TiNbRu3Al3 (Pmm2)

This crystal was derived from TiTaRu3Al3 (Pmm2; itself made from TiTaAl6 by substitution) by replacing Ta by Nb.

r2SCAN: meta-GGA DFT (VASP), gave the structure
PBEsol: plane-wave DFT (VASP), relaxed for itself
RPA@r2SCAN: random-phase approximation (VASP), at the r2SCAN geometry
PET-MAD-S 1.6: machine-learned potential, relaxed for itself

Computing times, on virtual CPUs of a shared Intel Xeon server
Method | k-points | One run
r2SCAN (VASP) | 9×12×4 | not given
r2SCAN (GPAW) | 9×12×4 | 5.3 min on 8 CPUs
PBEsol (VASP) | 9×12×4 | not given
SCAN (VASP) | 9×12×4 | not given
OFR2 (VASP) | 9×12×4 | not given
RPA@r2SCAN (VASP) | n/a | not given
PET-MAD-S 1.6 | n/a | under 1 s on 1 CPU
One run is the wall time to compute the 8-atom cell from scratch, at fixed geometry with those k-points, plus any analysis of its bands, orbitals and charges, which differs between methods. The RPA's time for a cell covers about twenty starts of its program, on the primitive cell and several k-meshes, which count as one run.

A machine-learned potential finds that this structure, once disturbed, distorts and gains at least 42 meV per atom. The RPA's numerical error is about 5 meV per atom in a crystal with a clear gap and 15 in one without, or at times three times that, so it doesn't resolve smaller differences. The density of states is a broadened average over interpolated bands, and can be 20% or more from the value at the Fermi level itself.

The crystal is orthorhombic (Pmm2). Its primitive cell in extended XYZ format, in Å:
8
Lattice="4.2767 0 0 0 3.1744 0 0 0 8.713" pbc="T T T"
Al 0 1.587 2.196
Al 2.138 0 6.615
Al 2.138 0 2.173
Ti 2.138 1.587 4.395
Ru 2.138 1.587 0.155
Ru 0 0 4.136
Ru 0 1.587 6.59
Nb 0 0 8.592

Property | r2SCAN | PBEsol | RPA@r2SCAN | PET-MAD-S 1.6
Formation energy (eV/atom) | −0.454 | −0.378 | −0.389 | −0.464
Volume per atom (Å³) | 14.79 | 14.56 | n/a | 14.74
Density of states at E_F (states/eV per atom) | 0.68 | 0.73 | n/a | n/a

It has no band gap in r2SCAN.

At 0 K, PET-MAD-S 1.6 finds it unstable, with imaginary vibration at the zone centre (down to 35i cm⁻¹).